Relaxed structures: YAgOS

In YAgOS, every Ag atom was replaced by Na, Cu or Au. Each began in the structure of YAgOS, and the atoms and the lattice relaxed within its symmetry.

YNaOS (P3m1), held on the lattice of YAgOS, relaxed in PBEsol (VASP) (doubtful):
{"group": "P3m1", "cell": {"a": 4.714, "c": 4.531}, "sites": [["Na", "1c", "2/3", "1/3", 0.9402], ["O", "1a", 0, 0, 0.9402], ["S", "1c", "2/3", "1/3", 0.4402], ["Y", "1a", 0, 0, 0.44]]}
